Relaxed structures: InGaSb2

In InGaSb2, one In atom in 8 was replaced by Al, Sn or Pb. All runs used one cell of 32 atoms, in which the atoms and the lattice relaxed.

Al substituting for In in InGaSb2 (Pmc21), 1 in 8, relaxed in r2SCAN:
32
Lattice="0 7.7249 7.3441 0 -7.7219 7.341 8.8859 0.0015 7.3426" pbc="T T T"
In 2.221 -1.32 3.669
Ga 0.025 2.633 3.675
Sb 2.221 1.369 4.531
Sb 0.005 -2.693 4.709
In 6.659 1.318 7.328
Ga 0.017 5.131 7.31
Ga 0.011 -2.602 7.379
Ga 4.432 -2.602 7.379
In 2.221 1.297 7.363
Sb 6.676 -1.379 8.167
Sb 2.221 6.352 8.189
Sb 2.221 -1.379 8.298
Sb 0.001 2.693 8.349
Sb 4.442 2.693 8.349
Sb 0.009 -5.058 8.35
Ga 4.418 -5.089 11.017
Al 2.221 -1.315 11.004
In 6.669 -1.315 11.001
Ga 0.01 2.585 11.017
Ga 4.433 2.585 11.017
Sb 6.645 -6.331 11.84
Sb 2.221 1.265 11.8
Sb 6.684 1.393 11.841
Sb 0.087 -2.604 11.974
Sb 4.356 -2.604 11.974
Sb 4.438 5.032 12.053
In 2.221 1.304 14.638
Ga 4.426 -2.591 14.651
In 6.67 1.319 14.67
Sb 6.653 -1.378 15.51
Sb 4.434 2.667 15.694
In 6.66 -1.314 18.344

Al substituting for In in InGaSb2 (Pmc21), 1 in 8, relaxed in PBEsol:
32
Lattice="0 7.7085 7.3239 0 -7.706 7.3212 8.8377 0.0013 7.3226" pbc="T T T"
In 2.209 -1.312 3.653
Ga 0.026 2.629 3.667
Sb 2.209 1.361 4.522
Sb 0.007 -2.688 4.698
In 2.209 1.285 7.341
In 6.622 1.308 7.303
Ga 0.017 5.118 7.287
Ga 0.011 -2.598 7.358
Ga 4.407 -2.598 7.358
Sb 6.64 -1.374 8.148
Sb 2.209 6.342 8.166
Sb 0.008 -5.047 8.331
Sb 2.209 -1.375 8.277
Sb 0.001 2.69 8.329
Sb 4.418 2.69 8.329
Ga 4.393 -5.077 10.988
Al 2.209 -1.305 10.973
In 6.637 -1.308 10.969
Ga 0.01 2.584 10.987
Ga 4.409 2.584 10.987
Sb 6.609 -6.322 11.807
Sb 2.209 1.265 11.768
Sb 6.648 1.386 11.809
Sb 0.083 -2.602 11.943
Sb 4.336 -2.602 11.943
Sb 4.412 5.02 12.022
Ga 4.402 -2.588 14.608
In 2.209 1.296 14.592
In 6.634 1.309 14.626
Sb 6.616 -1.372 15.47
Sb 4.411 2.662 15.655
In 6.62 -1.307 18.291

Sn substituting for In in InGaSb2 (Pmc21), 1 in 8, relaxed in r2SCAN:
32
Lattice="0 7.7985 7.34 0 -7.793 7.334 9.0193 0.0027 7.337" pbc="T T T"
In 2.255 -1.342 3.671
Ga 0.027 2.603 3.671
Sb 2.255 1.372 4.515
Sb 0.005 -2.71 4.69
In 6.764 1.34 7.326
Ga 4.535 -2.633 7.376
In 2.255 1.367 7.36
Ga 0.015 5.19 7.371
Sb 2.255 -1.388 8.146
Sb 6.776 -1.379 8.144
Sb 2.255 6.417 8.167
Sb 0.004 -5.106 8.332
Sb 4.522 2.714 8.336
Ga 4.483 -5.19 11.005
Sn 2.255 -1.337 11.009
In 6.796 -1.31 10.982
Ga 4.541 2.628 11.01
Sb 6.748 -6.392 11.822
Sb 2.255 1.408 11.815
Sb 6.781 1.403 11.825
Sb 4.534 -2.705 12.002
Sb 4.505 5.089 12.03
Ga 4.494 -2.603 14.705
Ga 8.994 -2.631 14.713
In 2.255 1.33 14.671
In 6.765 1.342 14.663
Sb 6.753 -1.376 15.481
Sb 4.506 2.692 15.672
Sb 9.007 2.717 15.673
In 6.733 -1.307 18.319
Ga 8.988 2.63 18.347
Sb 8.995 -2.702 19.339

Sn substituting for In in InGaSb2 (Pmc21), 1 in 8, relaxed in PBEsol:
32
Lattice="0 7.762 7.2914 0 -7.757 7.2859 8.979 0.0025 7.2886" pbc="T T T"
In 2.245 -1.339 3.647
Ga 0.029 2.588 3.65
Sb 2.245 1.36 4.486
Sb 0.005 -2.699 4.66
Ga 4.514 -2.619 7.334
In 6.734 1.336 7.278
In 2.245 1.361 7.316
Ga 0.016 5.17 7.324
Sb 2.245 -1.379 8.085
Sb 6.746 -1.369 8.086
Sb 2.245 6.392 8.11
Sb 0.004 -5.084 8.276
Sb 4.503 2.703 8.279
Ga 4.461 -5.169 10.936
Sn 2.245 -1.334 10.937
In 6.768 -1.306 10.91
Ga 4.522 2.612 10.939
Sb 6.716 -6.366 11.742
Sb 2.245 1.403 11.731
Sb 6.752 1.394 11.745
Sb 4.519 -2.695 11.922
Sb 4.484 5.063 11.951
Ga 4.474 -2.587 14.61
Ga 8.954 -2.616 14.623
In 2.245 1.326 14.57
In 6.735 1.338 14.567
Sb 6.722 -1.366 15.375
Sb 4.485 2.678 15.568
Sb 8.966 2.705 15.568
In 6.701 -1.303 18.199
Ga 8.947 2.615 18.228
Sb 8.949 -2.692 19.211

Pb substituting for In in InGaSb2 (Pmc21), 1 in 8, relaxed in r2SCAN:
32
Lattice="0 7.8264 7.3826 0 -7.8232 7.3791 8.9667 0.0016 7.3808" pbc="T T T"
In 2.242 -1.335 3.682
Ga 0.001 2.605 3.683
Sb 2.242 1.386 4.524
Ga 4.507 -2.652 7.377
In 6.727 1.331 7.371
In 2.242 1.354 7.372
Sb 2.242 -1.401 8.109
Sb 6.725 -1.389 8.21
Sb 2.242 6.434 8.208
Sb 4.49 2.708 8.4
Ga 4.482 -5.218 11.063
Pb 2.242 -1.323 11.079
In 6.722 -1.313 11.051
Ga 4.511 2.676 11.072
Sb 6.731 -6.428 11.907
Sb 6.719 1.397 11.908
Sb 2.242 1.526 11.937
Sb 4.564 -2.785 12.125
Sb 8.952 -2.692 12.08
Sb 8.887 5.04 12.127
Sb 4.498 5.133 12.082
Ga 8.943 -2.651 14.758
Ga 4.488 -2.645 14.8
In 2.242 1.342 14.775
In 6.724 1.332 14.752
Ga 8.962 5.18 14.802
Sb 6.725 -1.387 15.591
Sb 8.962 -5.112 15.773
Sb 4.488 2.713 15.774
Sb 8.96 2.71 15.781
In 6.728 -1.311 18.431
Ga 8.939 2.677 18.453

Pb substituting for In in InGaSb2 (Pmc21), 1 in 8, relaxed in PBEsol:
32
Lattice="0 7.7886 7.3312 0 -7.7851 7.3274 8.9265 0.0018 7.3293" pbc="T T T"
In 2.232 -1.334 3.669
Ga 0.009 2.588 3.655
Sb 2.232 1.374 4.498
Ga 4.489 -2.637 7.332
In 2.232 1.349 7.329
In 6.693 1.327 7.319
Ga 0.001 5.16 7.37
Sb 2.232 -1.392 8.057
Sb 6.698 -1.378 8.148
Sb 2.232 6.409 8.156
Sb 4.47 2.699 8.338
Ga 4.454 -5.197 10.982
Pb 2.232 -1.323 11.01
In 6.697 -1.302 10.973
Ga 4.495 2.66 10.996
Sb 6.695 -6.393 11.82
Sb 6.695 1.393 11.822
Sb 2.232 1.514 11.845
Sb 4.551 -2.775 12.036
Sb 8.909 -2.683 11.998
Sb 8.839 5.012 12.037
Sb 4.481 5.104 12
In 6.696 1.329 14.649
Ga 4.462 -2.625 14.697
Ga 8.9 -2.635 14.662
In 2.232 1.336 14.667
Sb 6.692 -1.377 15.477
Sb 8.923 -5.089 15.656
Sb 4.467 2.698 15.658
Sb 8.919 2.701 15.668
In 6.693 -1.3 18.302
Ga 8.894 2.662 18.325
